Relaxed structures: Ni2AuZn

One point defect at a time was put into Ni2AuZn: Au-on-Zn antisite; Zn-on-Au antisite. The perfect cell has 32 atoms. Its lattice was held, and the atoms relaxed.

A neutral Au-on-Zn antisite in Ni2AuZn (P4/mmm), 32-atom cell, spin-polarized, relaxed in r2SCAN:
{"group": "I4/mmm", "cell": {"a": 7.522, "c": 14.507}, "sites": [["Au", "2b", 0, 0, 0.5], ["Au", "8f", 0.25, 0.25, 0.25], ["Au", "8h", 0.2436, 0.2436, 0], ["Ni", "16n", 0, 0.2491, 0.1267], ["Ni", "16n", 0, 0.2579, 0.3747], ["Zn", "2a", 0, 0, 0], ["Zn", "4c", 0, 0.5, 0], ["Zn", "4d", 0, 0.5, 0.25], ["Zn", "4e", 0, 0, 0.2532]]}

A neutral Au-on-Zn antisite in Ni2AuZn (P4/mmm), 32-atom cell, spin-polarized, relaxed in PBEsol:
{"group": "I4/mmm", "cell": {"a": 7.505, "c": 14.363}, "sites": [["Au", "2b", 0, 0, 0.5], ["Au", "8f", 0.25, 0.25, 0.25], ["Au", "8h", 0.2441, 0.2441, 0], ["Ni", "16n", 0, 0.2488, 0.1267], ["Ni", "16n", 0, 0.2567, 0.3749], ["Zn", "2a", 0, 0, 0], ["Zn", "4c", 0, 0.5, 0], ["Zn", "4d", 0, 0.5, 0.25], ["Zn", "4e", 0, 0, 0.253]]}

A neutral Zn-on-Au antisite in Ni2AuZn (P4/mmm), 32-atom cell, spin-polarized, relaxed in r2SCAN:
{"group": "I4/mmm", "cell": {"a": 7.522, "c": 14.507}, "sites": [["Au", "2b", 0, 0, 0.5], ["Au", "4c", 0, 0.5, 0], ["Au", "4d", 0, 0.5, 0.25], ["Au", "4e", 0, 0, 0.2493], ["Ni", "16n", 0, 0.2442, 0.1216], ["Ni", "16n", 0, 0.2502, 0.3751], ["Zn", "2a", 0, 0, 0], ["Zn", "8f", 0.25, 0.25, 0.25], ["Zn", "8h", 0.2487, 0.2487, 0]]}

A neutral Zn-on-Au antisite in Ni2AuZn (P4/mmm), 32-atom cell, spin-polarized, relaxed in PBEsol:
{"group": "I4/mmm", "cell": {"a": 7.505, "c": 14.363}, "sites": [["Au", "2b", 0, 0, 0.5], ["Au", "4c", 0, 0.5, 0], ["Au", "4d", 0, 0.5, 0.25], ["Au", "4e", 0, 0, 0.2493], ["Ni", "16n", 0, 0.2444, 0.1216], ["Ni", "16n", 0, 0.2501, 0.3751], ["Zn", "2a", 0, 0, 0], ["Zn", "8f", 0.25, 0.25, 0.25], ["Zn", "8h", 0.2492, 0.2492, 0]]}
